Crystal record: IrCu2NiAl4 (Pmm2)

IrCu2NiAl4 was built from IrPt2NiAl4 (Pmm2; itself made from NiAl by substitution) by replacing Pt by Cu.

We optimised the atoms and lattice with plane-wave PBEsol in VASP, keeping the symmetry.

Computing times, on virtual CPUs of a shared server
Method | k-points | One run
PBEsol (VASP) | 13×9×5 | 2.7 min on 1 CPU
r2SCAN (VASP) | 13×9×5 | 3.4 min on 4 CPUs
One run is the wall time to compute the 8-atom cell from scratch, at fixed geometry with those k-points, plus any analysis of its bands, orbitals and charges, which differs between methods.

The density of states is a broadened average over interpolated bands, and can be 20% or more from the value at the Fermi level itself. The properties listed below are for a state with no moment on Ni.

data_IrCu2NiAl4
_symmetry_space_group_name_H-M 'Pmm2'
_symmetry_Int_Tables_number 25
_cell_length_a 2.937
_cell_length_b 4.167
_cell_length_c 8.362
_cell_angle_alpha 90
_cell_angle_beta 90
_cell_angle_gamma 90
loop_
_atom_site_label
_atom_site_fract_x
_atom_site_fract_y
_atom_site_fract_z
Al1 0.5 0.5 0.0062
Al2 0.5 0 0.7362
Al3 0.5 0.5 0.5011
Al4 0.5 0 0.2545
Ni1 0 0 0.4905
Ir1 0 0.5 0.7557
Cu1 0 0 0.0009
Cu2 0 0.5 0.2547

Property | PBEsol
Formation energy (eV/atom) | −0.515
Volume per atom (Å³) | 12.79
Density of states at E_F (states/eV per atom) | 0.31

It has no band gap in PBEsol. The machine-learned potential MACE-MPA-0 has no result, as it relaxes the parent to another structure.